Relaxed structures: Cu3Sn

In Cu3Sn, one Sn atom in 6 was replaced by Ni, Mo or Pt. All runs used one cell of 24 atoms, in which the atoms and the lattice relaxed.

Cu3Sn (P63/mmc), relaxed in r2SCAN+rVV10:
{"group": "P6_3/mmc", "cell": {"a": 5.478, "c": 4.261}, "sites": [["Cu", "6h", 0.1558, 0.3117, 0.25], ["Sn", "2d", "1/3", "2/3", 0.75]]}

Ni substituting for Sn in Cu3Sn (P63/mmc), 1 in 6, relaxed in r2SCAN:
{"group": "R32", "cell": {"a": 9.356, "c": 12.873}, "sites": [["Cu", "9d", 0, 0.8142, 0], ["Cu", "9e", 0, 0.5231, 0.5], ["Cu", "18f", 0.0016, 0.8356, 0.3376], ["Cu", "18f", 0.0151, 0.5118, 0.1659], ["Ni", "3b", 0, 0, 0.5], ["Sn", "6c", 0, 0, 0.1637], ["Sn", "9d", 0, 0.3325, 0]]}

Ni substituting for Sn in Cu3Sn (P63/mmc), 1 in 6, relaxed in PBEsol:
{"group": "R32", "cell": {"a": 9.317, "c": 12.802}, "sites": [["Cu", "9d", 0, 0.813, 0], ["Cu", "9e", 0, 0.5224, 0.5], ["Cu", "18f", 0.002, 0.8364, 0.3375], ["Cu", "18f", 0.0148, 0.5117, 0.1657], ["Ni", "3b", 0, 0, 0.5], ["Sn", "6c", 0, 0, 0.1631], ["Sn", "9d", 0, 0.3319, 0]]}

Ni substituting for Sn in Cu3Sn (P63/mmc), 1 in 6, relaxed in r2SCAN+rVV10:
{"group": "R32", "cell": {"a": 9.307, "c": 12.828}, "sites": [["Cu", "9d", 0, 0.5223, 0], ["Cu", "9e", 0, 0.8153, 0.5], ["Cu", "18f", 0.0015, 0.8353, 0.8377], ["Cu", "18f", 0.0145, 0.5114, 0.6658], ["Ni", "3a", 0, 0, 0], ["Sn", "6c", 0, 0, 0.336], ["Sn", "9e", 0, 0.3325, 0.5]]}

Ni substituting for Sn in Cu3Sn (P63/mmc), 1 in 6, relaxed in HSEsol:
{"group": "R32", "cell": {"a": 9.294, "c": 12.897}, "sites": [["Cu", "9d", 0, 0.8214, 0], ["Cu", "9e", 0, 0.5211, 0.5], ["Cu", "18f", 0.0002, 0.8332, 0.3376], ["Cu", "18f", 0.0132, 0.5095, 0.1665], ["Ni", "3b", 0, 0, 0.5], ["Sn", "6c", 0, 0, 0.1658], ["Sn", "9d", 0, 0.3343, 0]]}

Ni substituting for Sn in Cu3Sn (P63/mmc), 1 in 6, relaxed in HSE06:
{"group": "R32", "cell": {"a": 9.419, "c": 13.065}, "sites": [["Cu", "9d", 0, 0.8219, 0], ["Cu", "9e", 0, 0.5209, 0.5], ["Cu", "18f", 0.0002, 0.8332, 0.3376], ["Cu", "18f", 0.0133, 0.5096, 0.1666], ["Ni", "3b", 0, 0, 0.5], ["Sn", "6c", 0, 0, 0.1658], ["Sn", "9d", 0, 0.3344, 0]]}

Mo substituting for Sn in Cu3Sn (P63/mmc), 1 in 6, relaxed in r2SCAN:
{"group": "R32", "cell": {"a": 9.416, "c": 12.95}, "sites": [["Cu", "9d", 0, 0.8162, 0], ["Cu", "9e", 0, 0.5157, 0.5], ["Cu", "18f", 0.0017, 0.8327, 0.6658], ["Cu", "18f", 0.0093, 0.5142, 0.1651], ["Mo", "3b", 0, 0, 0.5], ["Sn", "6c", 0, 0, 0.1632], ["Sn", "9d", 0, 0.3344, 0]]}

Mo substituting for Sn in Cu3Sn (P63/mmc), 1 in 6, relaxed in PBEsol:
{"group": "R32", "cell": {"a": 9.375, "c": 12.883}, "sites": [["Cu", "9d", 0, 0.8146, 0], ["Cu", "9e", 0, 0.5162, 0.5], ["Cu", "18f", 0.0009, 0.8332, 0.6658], ["Cu", "18f", 0.0096, 0.5138, 0.1649], ["Mo", "3b", 0, 0, 0.5], ["Sn", "6c", 0, 0, 0.1625], ["Sn", "9d", 0, 0.3333, 0]]}

Mo substituting for Sn in Cu3Sn (P63/mmc), 1 in 6, relaxed in r2SCAN+rVV10:
{"group": "R32", "cell": {"a": 9.365, "c": 12.912}, "sites": [["Cu", "9d", 0, 0.8176, 0], ["Cu", "9e", 0, 0.5149, 0.5], ["Cu", "18f", 0.0018, 0.8323, 0.6658], ["Cu", "18f", 0.0087, 0.5137, 0.1652], ["Mo", "3b", 0, 0, 0.5], ["Sn", "6c", 0, 0, 0.1635], ["Sn", "9d", 0, 0.3346, 0]]}

Mo substituting for Sn in Cu3Sn (P63/mmc), 1 in 6, relaxed in HSEsol:
{"group": "R32", "cell": {"a": 9.341, "c": 12.987}, "sites": [["Cu", "9d", 0, 0.5122, 0], ["Cu", "9e", 0, 0.8233, 0.5], ["Cu", "18f", 0.0038, 0.8326, 0.166], ["Cu", "18f", 0.0082, 0.5131, 0.6655], ["Mo", "3a", 0, 0, 0], ["Sn", "6c", 0, 0, 0.335], ["Sn", "9e", 0, 0.3368, 0.5]]}

Mo substituting for Sn in Cu3Sn (P63/mmc), 1 in 6, relaxed in HSE06:
{"group": "R32", "cell": {"a": 9.461, "c": 13.162}, "sites": [["Cu", "9d", 0, 0.5123, 0], ["Cu", "9e", 0, 0.8235, 0.5], ["Cu", "18f", 0.004, 0.8331, 0.1658], ["Cu", "18f", 0.0088, 0.5133, 0.6654], ["Mo", "3a", 0, 0, 0], ["Sn", "6c", 0, 0, 0.3351], ["Sn", "9e", 0, 0.3368, 0.5]]}

Pt substituting for Sn in Cu3Sn (P63/mmc), 1 in 6, relaxed in r2SCAN:
{"group": "R32", "cell": {"a": 9.423, "c": 12.879}, "sites": [["Cu", "9d", 0, 0.8193, 0], ["Cu", "9e", 0, 0.5204, 0.5], ["Cu", "18f", 0.0009, 0.8288, 0.3351], ["Cu", "18f", 0.0081, 0.5098, 0.166], ["Pt", "3b", 0, 0, 0.5], ["Sn", "6c", 0, 0, 0.1652], ["Sn", "9d", 0, 0.3329, 0]]}

Pt substituting for Sn in Cu3Sn (P63/mmc), 1 in 6, relaxed in PBEsol:
{"group": "R32", "cell": {"a": 9.375, "c": 12.823}, "sites": [["Cu", "9d", 0, 0.8184, 0], ["Cu", "9e", 0, 0.5197, 0.5], ["Cu", "18f", 0.0011, 0.8298, 0.3351], ["Cu", "18f", 0.008, 0.5097, 0.1657], ["Pt", "3b", 0, 0, 0.5], ["Sn", "6c", 0, 0, 0.1646], ["Sn", "9d", 0, 0.3324, 0]]}

Pt substituting for Sn in Cu3Sn (P63/mmc), 1 in 6, relaxed in r2SCAN+rVV10:
{"group": "R32", "cell": {"a": 9.372, "c": 12.84}, "sites": [["Cu", "9d", 0, 0.8202, 0], ["Cu", "9e", 0, 0.5197, 0.5], ["Cu", "18f", 0.0006, 0.8287, 0.3351], ["Cu", "18f", 0.0075, 0.5093, 0.166], ["Pt", "3b", 0, 0, 0.5], ["Sn", "6c", 0, 0, 0.1653], ["Sn", "9d", 0, 0.333, 0]]}

Pt substituting for Sn in Cu3Sn (P63/mmc), 1 in 6, relaxed in HSEsol:
{"group": "R32", "cell": {"a": 9.36, "c": 12.9}, "sites": [["Cu", "9d", 0, 0.5182, 0], ["Cu", "9e", 0, 0.824, 0.5], ["Cu", "18f", 0.0003, 0.8287, 0.1648], ["Cu", "18f", 0.007, 0.5079, 0.6664], ["Pt", "3a", 0, 0, 0], ["Sn", "6c", 0, 0, 0.334], ["Sn", "9e", 0, 0.3343, 0.5]]}

Pt substituting for Sn in Cu3Sn (P63/mmc), 1 in 6, relaxed in HSE06:
{"group": "R32", "cell": {"a": 9.488, "c": 13.061}, "sites": [["Cu", "9d", 0, 0.8237, 0], ["Cu", "9e", 0, 0.5183, 0.5], ["Cu", "18f", 0, 0.8289, 0.6648], ["Cu", "18f", 0.0076, 0.5081, 0.1665], ["Pt", "3b", 0, 0, 0.5], ["Sn", "6c", 0, 0, 0.1658], ["Sn", "9d", 0, 0.3341, 0]]}
